Relaxed structures: Mg2Zn2SiGeS8

In Mg2Zn2SiGeS8, one Ge atom in 4 was replaced by Ga or Sb. All runs used one cell of 56 atoms, in which the atoms and the lattice relaxed.

Ga substituting for Ge in Mg2Zn2SiGeS8 (C2/m), 1 in 4, relaxed in r2SCAN:
{"group": "C2/m", "cell": {"a": 14.446, "b": 14.376, "c": 12.586, "beta": 124.71}, "sites": [["Ga", "2d", 0, 0.5, 0.5], ["Ge", "2c", 0, 0, 0.5], ["Ge", "4g", 0, 0.2507, 0], ["Mg", "4i", 0.1974, 0.5, 0.1415], ["Mg", "4i", 0.1994, 0, 0.1432], ["Mg", "8j", 0.1983, 0.2502, 0.6411], ["S", "4i", 0.1009, 0.5, 0.7286], ["S", "4i", 0.1017, 0, 0.7289], ["S", "4i", 0.1301, 0, 0.2769], ["S", "4i", 0.132, 0.5, 0.2778], ["S", "8j", 0.1, 0.2504, 0.2267], ["S", "8j", 0.1265, 0.1127, 0.4973], ["S", "8j", 0.1283, 0.3629, 0.9979], ["S", "8j", 0.1285, 0.1368, 0.9978], ["S", "8j", 0.1316, 0.25, 0.7779], ["S", "8j", 0.1327, 0.3853, 0.4975], ["Si", "4e", 0.25, 0.25, 0], ["Si", "4i", 0.2492, 0.5, 0.5006], ["Zn", "8j", 0.0002, 0.1249, 0.7499], ["Zn", "8j", 0.0012, 0.3757, 0.2537]]}

Ga substituting for Ge in Mg2Zn2SiGeS8 (C2/m), 1 in 4, relaxed in PBEsol:
{"group": "C2/m", "cell": {"a": 14.379, "b": 14.302, "c": 12.533, "beta": 124.7}, "sites": [["Ga", "2d", 0, 0.5, 0.5], ["Ge", "2c", 0, 0, 0.5], ["Ge", "4g", 0, 0.2503, 0], ["Mg", "4i", 0.1978, 0.5, 0.1415], ["Mg", "4i", 0.1999, 0, 0.1435], ["Mg", "8j", 0.1987, 0.2502, 0.6412], ["S", "4i", 0.0998, 0.5, 0.7286], ["S", "4i", 0.1008, 0, 0.7292], ["S", "4i", 0.1296, 0, 0.2769], ["S", "4i", 0.1314, 0.5, 0.2775], ["S", "8j", 0.0991, 0.2504, 0.2272], ["S", "8j", 0.1268, 0.1127, 0.4966], ["S", "8j", 0.1283, 0.363, 0.9969], ["S", "8j", 0.1286, 0.1367, 0.997], ["S", "8j", 0.1311, 0.25, 0.7777], ["S", "8j", 0.1325, 0.3853, 0.4966], ["Si", "4e", 0.25, 0.25, 0], ["Si", "4i", 0.2495, 0.5, 0.5004], ["Zn", "8j", 0.0002, 0.1249, 0.7499], ["Zn", "8j", 0.001, 0.3756, 0.2532]]}

Sb substituting for Ge in Mg2Zn2SiGeS8 (C2/m), 1 in 4, spin-polarized, relaxed in r2SCAN:
{"group": "C2/m", "cell": {"a": 14.523, "b": 14.519, "c": 12.601, "beta": 125.04}, "sites": [["Ge", "2c", 0, 0, 0.5], ["Ge", "4g", 0, 0.248, 0], ["Mg", "4i", 0.1942, 0, 0.1404], ["Mg", "4i", 0.1978, 0.5, 0.1408], ["Mg", "8j", 0.1987, 0.2483, 0.6445], ["S", "4i", 0.1017, 0, 0.7291], ["S", "4i", 0.1068, 0.5, 0.7462], ["S", "4i", 0.1305, 0, 0.2791], ["S", "4i", 0.132, 0.5, 0.2771], ["S", "8j", 0.101, 0.2488, 0.2272], ["S", "8j", 0.1268, 0.1125, 0.4984], ["S", "8j", 0.1281, 0.1367, 0.9975], ["S", "8j", 0.1286, 0.3618, 0.9998], ["S", "8j", 0.1303, 0.2507, 0.7783], ["S", "8j", 0.1357, 0.3823, 0.4954], ["Sb", "2d", 0, 0.5, 0.5], ["Si", "4e", 0.25, 0.25, 0], ["Si", "4i", 0.2459, 0, 0.5012], ["Zn", "8j", 0.0001, 0.3747, 0.2441], ["Zn", "8j", 0.0015, 0.1244, 0.7514]]}

Sb substituting for Ge in Mg2Zn2SiGeS8 (C2/m), 1 in 4, spin-polarized, relaxed in PBEsol:
{"group": "C2/m", "cell": {"a": 14.455, "b": 14.438, "c": 12.544, "beta": 125.04}, "sites": [["Ge", "2c", 0, 0, 0.5], ["Ge", "4g", 0, 0.2481, 0], ["Mg", "4i", 0.1947, 0, 0.1409], ["Mg", "4i", 0.1979, 0.5, 0.1409], ["Mg", "8j", 0.1989, 0.2482, 0.6449], ["S", "4i", 0.101, 0, 0.7297], ["S", "4i", 0.1058, 0.5, 0.7468], ["S", "4i", 0.1296, 0, 0.2787], ["S", "4i", 0.1313, 0.5, 0.2768], ["S", "8j", 0.1002, 0.2487, 0.2279], ["S", "8j", 0.1269, 0.1127, 0.4976], ["S", "8j", 0.1284, 0.1367, 0.9969], ["S", "8j", 0.1288, 0.3617, 0.9993], ["S", "8j", 0.1293, 0.2508, 0.7778], ["S", "8j", 0.1361, 0.3823, 0.4947], ["Sb", "2d", 0, 0.5, 0.5], ["Si", "4e", 0.25, 0.25, 0], ["Si", "4i", 0.246, 0, 0.5011], ["Zn", "8j", 0.0004, 0.3746, 0.2445], ["Zn", "8j", 0.0016, 0.1244, 0.7513]]}
